Relaxed structures: HfZr2C3

Biaxial strain was applied to HfZr2C3 in the (0001) plane. Positive strain is tensile. Indices refer to the conventional cell of the ordered crystal (P3m1). On the cubic axes of the simpler crystal in which Zr and Hf aren't told apart, (0001) is of the type {111}. The atoms and the rest of the lattice relaxed, so that the only stress is the imposed one.

HfZr2C3 (P3m1), -1.6% biaxial strain in the (0001) plane, relaxed in HSE06:
{"group": "P3m1", "cell": {"a": 3.52, "c": 8.892}, "sites": [["C", "1a", 0, 0, 0.3364], ["C", "1b", "1/3", "2/3", 0.0014], ["C", "1c", "2/3", "1/3", 0.6668], ["Hf", "1a", 0, 0, 0.5819], ["Zr", "1b", "1/3", "2/3", 0.2491], ["Zr", "1c", "2/3", "1/3", 0.9143]]}

HfZr2C3 (P3m1), -1.6% biaxial strain in the (0001) plane, relaxed in PBEsol:
{"group": "P3m1", "cell": {"a": 3.499, "c": 8.854}, "sites": [["C", "1a", 0, 0, 0.3373], ["C", "1b", "1/3", "2/3", 0.0017], ["C", "1c", "2/3", "1/3", 0.6665], ["Hf", "1a", 0, 0, 0.5817], ["Zr", "1b", "1/3", "2/3", 0.249], ["Zr", "1c", "2/3", "1/3", 0.9137]]}

HfZr2C3 (P3m1), -1.6% biaxial strain in the (0001) plane, relaxed in r2SCAN:
{"group": "P3m1", "cell": {"a": 3.526, "c": 8.909}, "sites": [["C", "1a", 0, 0, 0.3374], ["C", "1b", "1/3", "2/3", 0.0015], ["C", "1c", "2/3", "1/3", 0.6658], ["Hf", "1a", 0, 0, 0.5819], ["Zr", "1b", "1/3", "2/3", 0.2495], ["Zr", "1c", "2/3", "1/3", 0.9139]]}

HfZr2C3 (P3m1), -0.8% biaxial strain in the (0001) plane, relaxed in HSE06:
{"group": "P3m1", "cell": {"a": 3.549, "c": 8.829}, "sites": [["C", "1a", 0, 0, 0.3356], ["C", "1b", "1/3", "2/3", 0.0006], ["C", "1c", "2/3", "1/3", 0.6661], ["Hf", "1a", 0, 0, 0.5826], ["Zr", "1b", "1/3", "2/3", 0.2498], ["Zr", "1c", "2/3", "1/3", 0.9151]]}

HfZr2C3 (P3m1), -0.8% biaxial strain in the (0001) plane, relaxed in PBEsol:
{"group": "P3m1", "cell": {"a": 3.527, "c": 8.785}, "sites": [["C", "1a", 0, 0, 0.3364], ["C", "1b", "1/3", "2/3", 0.0008], ["C", "1c", "2/3", "1/3", 0.6656], ["Hf", "1a", 0, 0, 0.5826], ["Zr", "1b", "1/3", "2/3", 0.2499], ["Zr", "1c", "2/3", "1/3", 0.9147]]}

HfZr2C3 (P3m1), -0.8% biaxial strain in the (0001) plane, relaxed in r2SCAN:
{"group": "P3m1", "cell": {"a": 3.554, "c": 8.846}, "sites": [["C", "1a", 0, 0, 0.3366], ["C", "1b", "1/3", "2/3", 0.0007], ["C", "1c", "2/3", "1/3", 0.6651], ["Hf", "1a", 0, 0, 0.5826], ["Zr", "1b", "1/3", "2/3", 0.2503], ["Zr", "1c", "2/3", "1/3", 0.9147]]}

HfZr2C3 (P3m1), +0.8% biaxial strain in the (0001) plane, relaxed in HSE06:
{"group": "P3m1", "cell": {"a": 3.606, "c": 8.697}, "sites": [["C", "1a", 0, 0, 0.334], ["C", "1b", "1/3", "2/3", 0.999], ["C", "1c", "2/3", "1/3", 0.6646], ["Hf", "1a", 0, 0, 0.5842], ["Zr", "1b", "1/3", "2/3", 0.2514], ["Zr", "1c", "2/3", "1/3", 0.9168]]}

HfZr2C3 (P3m1), +0.8% biaxial strain in the (0001) plane, relaxed in PBEsol:
{"group": "P3m1", "cell": {"a": 3.584, "c": 8.634}, "sites": [["C", "1a", 0, 0, 0.3344], ["C", "1b", "1/3", "2/3", 0.9988], ["C", "1c", "2/3", "1/3", 0.6637], ["Hf", "1a", 0, 0, 0.5844], ["Zr", "1b", "1/3", "2/3", 0.2519], ["Zr", "1c", "2/3", "1/3", 0.9167]]}

HfZr2C3 (P3m1), +0.8% biaxial strain in the (0001) plane, relaxed in r2SCAN:
{"group": "P3m1", "cell": {"a": 3.612, "c": 8.712}, "sites": [["C", "1a", 0, 0, 0.335], ["C", "1b", "1/3", "2/3", 0.9991], ["C", "1c", "2/3", "1/3", 0.6635], ["Hf", "1a", 0, 0, 0.5842], ["Zr", "1b", "1/3", "2/3", 0.2519], ["Zr", "1c", "2/3", "1/3", 0.9164]]}

HfZr2C3 (P3m1), +1.6% biaxial strain in the (0001) plane, relaxed in HSE06:
{"group": "P3m1", "cell": {"a": 3.634, "c": 8.628}, "sites": [["C", "1a", 0, 0, 0.3331], ["C", "1b", "1/3", "2/3", 0.9982], ["C", "1c", "2/3", "1/3", 0.6638], ["Hf", "1a", 0, 0, 0.5849], ["Zr", "1b", "1/3", "2/3", 0.2523], ["Zr", "1c", "2/3", "1/3", 0.9177]]}

HfZr2C3 (P3m1), +1.6% biaxial strain in the (0001) plane, relaxed in PBEsol:
{"group": "P3m1", "cell": {"a": 3.613, "c": 8.554}, "sites": [["C", "1a", 0, 0, 0.3334], ["C", "1b", "1/3", "2/3", 0.9978], ["C", "1c", "2/3", "1/3", 0.6627], ["Hf", "1a", 0, 0, 0.5854], ["Zr", "1b", "1/3", "2/3", 0.2529], ["Zr", "1c", "2/3", "1/3", 0.9178]]}

HfZr2C3 (P3m1), +1.6% biaxial strain in the (0001) plane, relaxed in r2SCAN:
{"group": "P3m1", "cell": {"a": 3.64, "c": 8.641}, "sites": [["C", "1a", 0, 0, 0.3341], ["C", "1b", "1/3", "2/3", 0.9982], ["C", "1c", "2/3", "1/3", 0.6627], ["Hf", "1a", 0, 0, 0.5849], ["Zr", "1b", "1/3", "2/3", 0.2528], ["Zr", "1c", "2/3", "1/3", 0.9172]]}

HfZr2C3 (P3m1), +1.6% biaxial strain in the (0001) plane, other dimensions held, relaxed in HSE06:
{"group": "P3m1", "cell": {"a": 3.634, "c": 8.764}, "sites": [["C", "1a", 0, 0, 0.3341], ["C", "1b", "1/3", "2/3", 0.9991], ["C", "1c", "2/3", "1/3", 0.6646], ["Hf", "1a", 0, 0, 0.5841], ["Zr", "1b", "1/3", "2/3", 0.2514], ["Zr", "1c", "2/3", "1/3", 0.9168]]}

HfZr2C3 (P3m1), +1.6% biaxial strain in the (0001) plane, other dimensions held, relaxed in PBEsol:
{"group": "P3m1", "cell": {"a": 3.613, "c": 8.711}, "sites": [["C", "1a", 0, 0, 0.3346], ["C", "1b", "1/3", "2/3", 0.9989], ["C", "1c", "2/3", "1/3", 0.6638], ["Hf", "1a", 0, 0, 0.5843], ["Zr", "1b", "1/3", "2/3", 0.2518], ["Zr", "1c", "2/3", "1/3", 0.9166]]}

HfZr2C3 (P3m1), +1.6% biaxial strain in the (0001) plane, other dimensions held, relaxed in r2SCAN:
{"group": "P3m1", "cell": {"a": 3.64, "c": 8.78}, "sites": [["C", "1a", 0, 0, 0.3351], ["C", "1b", "1/3", "2/3", 0.9991], ["C", "1c", "2/3", "1/3", 0.6635], ["Hf", "1a", 0, 0, 0.5841], ["Zr", "1b", "1/3", "2/3", 0.2519], ["Zr", "1c", "2/3", "1/3", 0.9163]]}
